Relaxed structures: HgO

In HgO, every Hg atom was replaced by Cu, Zn or Cd. Each began in the structure of HgO, and the atoms and the lattice relaxed within its symmetry.

HgO (P3221), relaxed in PBEsol+D3(BJ) (Quantum ESPRESSO):
{"group": "P3_221", "cell": {"a": 3.54, "c": 8.657}, "sites": [["Hg", "3a", 0, 0.2468, "1/3"], ["O", "3b", 0, 0.5315, "5/6"]]}

CuO (P3221), unstable to distortion according to a learned potential, relaxed in r2SCAN+D3(BJ) (our DFT code):
{"group": "P3_221", "cell": {"a": 2.957, "c": 7.268}, "sites": [["Cu", "3a", 0, 0.312, "1/3"], ["O", "3b", 0, 0.4005, "5/6"]]}

CuO (P3221), unstable to distortion according to a learned potential, relaxed in rVV10 (our DFT code):
{"group": "P3_221", "cell": {"a": 3.047, "c": 7.462}, "sites": [["Cu", "3a", 0, 0.3116, "1/3"], ["O", "3b", 0, 0.4307, "5/6"]]}

CuO (P3221), unstable to distortion according to a learned potential, relaxed in PBEsol+D3(BJ) (Quantum ESPRESSO):
{"group": "P3_221", "cell": {"a": 2.936, "c": 7.217}, "sites": [["Cu", "3a", 0, 0.3169, "1/3"], ["O", "3b", 0, 0.3867, "5/6"]]}

CuO (P3221), unstable to distortion according to a learned potential, relaxed in HSE06+D3(BJ) (our DFT code):
{"group": "P3_221", "cell": {"a": 2.961, "c": 7.281}, "sites": [["Cu", "3a", 0, 0.3063, "1/3"], ["O", "3b", 0, 0.4347, "5/6"]]}

CdO (Fm-3m), relaxed in r2SCAN+D3(BJ) (our DFT code):
{"group": "Fm-3m", "cell": {"a": 4.687}, "sites": [["Cd", "4a", 0, 0, 0], ["O", "4b", 0, 0, 0.5]]}

CdO (P3221), held on the lattice of HgO, relaxed in rVV10 (our DFT code):
{"group": "P3_221", "cell": {"a": 3.65, "c": 8.872}, "sites": [["Cd", "3a", 0, 0.4904, "1/3"], ["O", "3b", 0, 0.4975, "5/6"]]}

CdO (P3221), held on the lattice of HgO, relaxed in PBEsol+D3(BJ) (Quantum ESPRESSO):
{"group": "P3_221", "cell": {"a": 3.541, "c": 8.653}, "sites": [["Cd", "3a", 0, 0.493, "1/3"], ["O", "3b", 0, 0.4972, "5/6"]]}

CdO (P3221), held on the lattice of HgO, relaxed in HSE06+D3(BJ) (our DFT code):
{"group": "P3_221", "cell": {"a": 3.597, "c": 8.741}, "sites": [["Cd", "3a", 0, 0.4955, "1/3"], ["O", "3b", 0, 0.4992, "5/6"]]}
